Relaxed structures: Cr3PtN

In Cr3PtN, every Cr atom was replaced by Ti, Fe, Co or Ni. Each began in the structure of Cr3PtN, and the atoms and the lattice relaxed within its symmetry.

Cr3PtN (Pm-3m), not the ground state, relaxed in optB88-vdW (VASP) (doubtful):
{"group": "Pm-3m", "cell": {"a": 3.832}, "sites": [["Cr", "3c", 0, 0.5, 0.5], ["N", "1b", 0.5, 0.5, 0.5], ["Pt", "1a", 0, 0, 0]]}

Cr3PtN (Pm-3m), not the ground state, relaxed in OFR2 (VASP) (doubtful):
{"group": "Pm-3m", "cell": {"a": 3.8}, "sites": [["Cr", "3c", 0, 0.5, 0.5], ["N", "1b", 0.5, 0.5, 0.5], ["Pt", "1a", 0, 0, 0]]}

Cr3PtN (Pm-3m), not the ground state, relaxed in TPSS (VASP) (doubtful):
{"group": "Pm-3m", "cell": {"a": 3.816}, "sites": [["Cr", "3c", 0, 0.5, 0.5], ["N", "1b", 0.5, 0.5, 0.5], ["Pt", "1a", 0, 0, 0]]}

Ti3PtN (Pm-3m), unstable to distortion according to a learned potential, relaxed in PBEsol (our DFT code):
{"group": "Pm-3m", "cell": {"a": 4.054}, "sites": [["N", "1b", 0.5, 0.5, 0.5], ["Pt", "1a", 0, 0, 0], ["Ti", "3c", 0, 0.5, 0.5]]}

Ti3PtN (Pm-3m), unstable to distortion according to a learned potential, relaxed in OFR2 (VASP):
{"group": "Pm-3m", "cell": {"a": 4.066}, "sites": [["N", "1b", 0.5, 0.5, 0.5], ["Pt", "1a", 0, 0, 0], ["Ti", "3c", 0, 0.5, 0.5]]}

Ti3PtN (Pm-3m), unstable to distortion according to a learned potential, relaxed in TPSS (VASP):
{"group": "Pm-3m", "cell": {"a": 4.087}, "sites": [["N", "1b", 0.5, 0.5, 0.5], ["Pt", "1a", 0, 0, 0], ["Ti", "3c", 0, 0.5, 0.5]]}

Ti3PtN (Pm-3m), unstable to distortion according to a learned potential, relaxed in HSE06 (our DFT code):
{"group": "Pm-3m", "cell": {"a": 4.063}, "sites": [["N", "1b", 0.5, 0.5, 0.5], ["Pt", "1a", 0, 0, 0], ["Ti", "3c", 0, 0.5, 0.5]]}

Fe3PtN (Pm-3m), spin-polarized, relaxed in TPSS (VASP):
{"group": "Pm-3m", "cell": {"a": 3.837}, "sites": [["Fe", "3c", 0, 0.5, 0.5], ["N", "1b", 0.5, 0.5, 0.5], ["Pt", "1a", 0, 0, 0]]}

Co3PtN (Pm-3m), spin-polarized, relaxed in OFR2 (VASP):
{"group": "Pm-3m", "cell": {"a": 3.76}, "sites": [["Co", "3c", 0, 0.5, 0.5], ["N", "1b", 0.5, 0.5, 0.5], ["Pt", "1a", 0, 0, 0]]}

Co3PtN (Pm-3m), spin-polarized, relaxed in TPSS (VASP):
{"group": "Pm-3m", "cell": {"a": 3.782}, "sites": [["Co", "3c", 0, 0.5, 0.5], ["N", "1b", 0.5, 0.5, 0.5], ["Pt", "1a", 0, 0, 0]]}

Ni3PtN (Pm-3m), relaxed in PBEsol (our DFT code):
{"group": "Pm-3m", "cell": {"a": 3.747}, "sites": [["N", "1b", 0.5, 0.5, 0.5], ["Ni", "3c", 0, 0.5, 0.5], ["Pt", "1a", 0, 0, 0]]}

Ni3PtN (Pm-3m), relaxed in optB88-vdW (VASP):
{"group": "Pm-3m", "cell": {"a": 3.802}, "sites": [["N", "1b", 0.5, 0.5, 0.5], ["Ni", "3c", 0, 0.5, 0.5], ["Pt", "1a", 0, 0, 0]]}

Ni3PtN (Pm-3m), relaxed in OFR2 (VASP):
{"group": "Pm-3m", "cell": {"a": 3.757}, "sites": [["N", "1b", 0.5, 0.5, 0.5], ["Ni", "3c", 0, 0.5, 0.5], ["Pt", "1a", 0, 0, 0]]}

Ni3PtN (Pm-3m), relaxed in TPSS (VASP):
{"group": "Pm-3m", "cell": {"a": 3.776}, "sites": [["N", "1b", 0.5, 0.5, 0.5], ["Ni", "3c", 0, 0.5, 0.5], ["Pt", "1a", 0, 0, 0]]}

Ni3PtN (Pm-3m), relaxed in HSE06 (our DFT code):
{"group": "Pm-3m", "cell": {"a": 3.761}, "sites": [["N", "1b", 0.5, 0.5, 0.5], ["Ni", "3c", 0, 0.5, 0.5], ["Pt", "1a", 0, 0, 0]]}

Ti3PtN (Pm-3m), held on the lattice of Cr3PtN, relaxed in r2SCAN (our DFT code):
{"group": "Pm-3m", "cell": {"a": 3.807}, "sites": [["N", "1b", 0.5, 0.5, 0.5], ["Pt", "1a", 0, 0, 0], ["Ti", "3c", 0, 0.5, 0.5]]}

Ti3PtN (Pm-3m), held on the lattice of Cr3PtN, relaxed in PBEsol (our DFT code):
{"group": "Pm-3m", "cell": {"a": 3.788}, "sites": [["N", "1b", 0.5, 0.5, 0.5], ["Pt", "1a", 0, 0, 0], ["Ti", "3c", 0, 0.5, 0.5]]}

Ti3PtN (Pm-3m), held on the lattice of Cr3PtN, relaxed in OFR2 (VASP):
{"group": "Pm-3m", "cell": {"a": 3.8}, "sites": [["N", "1b", 0.5, 0.5, 0.5], ["Pt", "1a", 0, 0, 0], ["Ti", "3c", 0, 0.5, 0.5]]}

Ti3PtN (Pm-3m), held on the lattice of Cr3PtN, relaxed in TPSS (VASP):
{"group": "Pm-3m", "cell": {"a": 3.816}, "sites": [["N", "1b", 0.5, 0.5, 0.5], ["Pt", "1a", 0, 0, 0], ["Ti", "3c", 0, 0.5, 0.5]]}

Ti3PtN (Pm-3m), held on the lattice of Cr3PtN, relaxed in HSE06 (our DFT code):
{"group": "Pm-3m", "cell": {"a": 3.792}, "sites": [["N", "1b", 0.5, 0.5, 0.5], ["Pt", "1a", 0, 0, 0], ["Ti", "3c", 0, 0.5, 0.5]]}
